Relaxed structures: C4H11NO2Te

Hydrostatic pressure was applied to C4H11NO2Te. The atoms and the lattice relaxed at each pressure.

C4H11NO2Te (Pmn21), at 1.5 GPa, relaxed in r2SCAN+D3(BJ):
{"group": "Pmn2_1", "cell": {"a": 8.066, "b": 6.775, "c": 5.645}, "sites": [["C", "2a", 0, 0.8285, 0.9553], ["C", "2a", 0, 0.8328, 0.688], ["C", "4b", 0.1551, 0.9093, 0.0652], ["H", "2a", 0, 0.9886, 0.6362], ["H", "4b", 0.1045, 0.4506, 0.4335], ["H", "4b", 0.1108, 0.7638, 0.6145], ["H", "4b", 0.1556, 0.891, 0.2559], ["H", "4b", 0.157, 0.0674, 0.0255], ["H", "4b", 0.2331, 0.1573, 0.4931], ["N", "2a", 0, 0.396, 0.3525], ["O", "4b", 0.1841, 0.3991, 0.8918], ["Te", "2a", 0, 0.503, 0.026]]}

C4H11NO2Te (Pmn21), at 1.5 GPa, relaxed in rVV10:
{"group": "Pmn2_1", "cell": {"a": 8.077, "b": 6.853, "c": 5.687}, "sites": [["C", "2a", 0, 0.833, 0.6845], ["C", "2a", 0, 0.8373, 0.9499], ["C", "4b", 0.1559, 0.9126, 0.0609], ["H", "2a", 0, 0.9869, 0.6266], ["H", "4b", 0.1046, 0.4452, 0.4438], ["H", "4b", 0.1115, 0.7629, 0.6132], ["H", "4b", 0.1555, 0.8942, 0.2516], ["H", "4b", 0.1599, 0.0706, 0.022], ["H", "4b", 0.232, 0.1549, 0.4889], ["N", "2a", 0, 0.3871, 0.364], ["O", "4b", 0.187, 0.39, 0.8993], ["Te", "2a", 0, 0.4988, 0.0326]]}

C4H11NO2Te (Pmn21), at 3 GPa, relaxed in r2SCAN+D3(BJ):
{"group": "Pmn2_1", "cell": {"a": 7.99, "b": 6.681, "c": 5.472}, "sites": [["C", "2a", 0, 0.8309, 0.6798], ["C", "2a", 0, 0.8309, 0.955], ["C", "4b", 0.1557, 0.9144, 0.0668], ["H", "2a", 0, 0.9881, 0.6234], ["H", "4b", 0.1048, 0.4366, 0.4468], ["H", "4b", 0.1118, 0.7596, 0.606], ["H", "4b", 0.1552, 0.8983, 0.2633], ["H", "4b", 0.157, 0.0741, 0.023], ["H", "4b", 0.2312, 0.1536, 0.4946], ["N", "2a", 0, 0.3829, 0.3604], ["O", "4b", 0.1846, 0.4004, 0.8838], ["Te", "2a", 0, 0.5024, 0.0293]]}

C4H11NO2Te (Pmn21), at 3 GPa, relaxed in rVV10:
{"group": "Pmn2_1", "cell": {"a": 8.02, "b": 6.764, "c": 5.5}, "sites": [["C", "2a", 0, 0.8302, 0.6755], ["C", "2a", 0, 0.8398, 0.9491], ["C", "4b", 0.1562, 0.9177, 0.0623], ["H", "2a", 0, 0.9851, 0.612], ["H", "4b", 0.1045, 0.4289, 0.4596], ["H", "4b", 0.1123, 0.7578, 0.6042], ["H", "4b", 0.1546, 0.9019, 0.2591], ["H", "4b", 0.1596, 0.0772, 0.019], ["H", "4b", 0.2308, 0.1511, 0.4903], ["N", "2a", 0, 0.3727, 0.3729], ["O", "4b", 0.1869, 0.3926, 0.8905], ["Te", "2a", 0, 0.4989, 0.0373]]}

C4H11NO2Te (Pmn21), at 6 GPa, relaxed in r2SCAN+D3(BJ):
{"group": "Pmn2_1", "cell": {"a": 7.858, "b": 6.539, "c": 5.284}, "sites": [["C", "2a", 0, 0.8275, 0.6703], ["C", "2a", 0, 0.8339, 0.9542], ["C", "4b", 0.157, 0.921, 0.068], ["H", "2a", 0, 0.987, 0.6081], ["H", "4b", 0.1055, 0.4206, 0.4632], ["H", "4b", 0.1136, 0.7533, 0.5966], ["H", "4b", 0.1543, 0.9082, 0.2709], ["H", "4b", 0.1577, 0.0831, 0.0185], ["H", "4b", 0.2278, 0.1492, 0.4972], ["N", "2a", 0, 0.3672, 0.3699], ["O", "4b", 0.186, 0.4012, 0.8754], ["Te", "2a", 0, 0.5015, 0.0349]]}

C4H11NO2Te (Pmn21), at 6 GPa, relaxed in rVV10:
{"group": "Pmn2_1", "cell": {"a": 7.9, "b": 6.625, "c": 5.311}, "sites": [["C", "2a", 0, 0.8263, 0.6662], ["C", "2a", 0, 0.8427, 0.9478], ["C", "4b", 0.1571, 0.9242, 0.0633], ["H", "2a", 0, 0.9833, 0.5967], ["H", "4b", 0.1051, 0.4122, 0.4766], ["H", "4b", 0.114, 0.751, 0.5952], ["H", "4b", 0.1534, 0.9118, 0.2665], ["H", "4b", 0.16, 0.0859, 0.0142], ["H", "4b", 0.2279, 0.1469, 0.4928], ["N", "2a", 0, 0.3571, 0.3821], ["O", "4b", 0.1877, 0.395, 0.8815], ["Te", "2a", 0, 0.499, 0.0439]]}
